Relaxed structures: In8SeSTe6

A uniaxial stress strained In8SeSTe6 along [001]. Positive strain is tensile. Indices refer to the conventional cell of the ordered crystal (Cmm2). The atoms and the rest of the lattice relaxed, so that the only stress is the imposed one.

In8SeSTe6 (Cmm2), +1% uniaxial strain along [001], relaxed in PBE (VASP):
{"group": "Cmm2", "cell": {"a": 7.123, "b": 12.049, "c": 12.222}, "sites": [["In", "4c", 0.25, 0.25, 0.0012], ["In", "4c", 0.25, 0.25, 0.5024], ["In", "4d", 0.2413, 0, 0.7589], ["In", "4d", 0.2443, 0.5, 0.2425], ["S", "2a", 0, 0, 0.9098], ["Se", "2b", 0, 0.5, 0.078], ["Te", "2a", 0, 0, 0.5714], ["Te", "2b", 0, 0.5, 0.4279], ["Te", "4e", 0, 0.1821, 0.2451], ["Te", "4e", 0, 0.3191, 0.7563]]}

In8SeSTe6 (Cmm2), +2% uniaxial strain along [001], relaxed in PBE (VASP):
{"group": "Cmm2", "cell": {"a": 7.111, "b": 12.021, "c": 12.343}, "sites": [["In", "4c", 0.25, 0.25, 0.0014], ["In", "4c", 0.25, 0.25, 0.5028], ["In", "4d", 0.2413, 0, 0.7588], ["In", "4d", 0.2443, 0.5, 0.2424], ["S", "2a", 0, 0, 0.9084], ["Se", "2b", 0, 0.5, 0.0791], ["Te", "2a", 0, 0, 0.5727], ["Te", "2b", 0, 0.5, 0.4264], ["Te", "4e", 0, 0.1826, 0.2448], ["Te", "4e", 0, 0.3186, 0.7564]]}

In8SeSTe6 (Cmm2), +3% uniaxial strain along [001], relaxed in PBE (VASP):
{"group": "Cmm2", "cell": {"a": 7.102, "b": 11.992, "c": 12.464}, "sites": [["In", "4c", 0.25, 0.25, 0.0015], ["In", "4c", 0.25, 0.25, 0.5032], ["In", "4d", 0.2413, 0, 0.7587], ["In", "4d", 0.2443, 0.5, 0.2424], ["S", "2a", 0, 0, 0.9071], ["Se", "2b", 0, 0.5, 0.0803], ["Te", "2a", 0, 0, 0.574], ["Te", "2b", 0, 0.5, 0.4249], ["Te", "4e", 0, 0.183, 0.2445], ["Te", "4e", 0, 0.3181, 0.7566]]}

In8SeSTe6 (Cmm2), +3% uniaxial strain along [001], other dimensions held, relaxed in PBE (VASP):
{"group": "Cmm2", "cell": {"a": 7.133, "b": 12.081, "c": 12.464}, "sites": [["In", "4c", 0.25, 0.25, 0.0017], ["In", "4c", 0.25, 0.25, 0.5034], ["In", "4d", 0.2413, 0, 0.7583], ["In", "4d", 0.2443, 0.5, 0.2426], ["S", "2a", 0, 0, 0.9062], ["Se", "2b", 0, 0.5, 0.0811], ["Te", "2a", 0, 0, 0.574], ["Te", "2b", 0, 0.5, 0.4248], ["Te", "4e", 0, 0.1816, 0.2443], ["Te", "4e", 0, 0.3196, 0.7567]]}
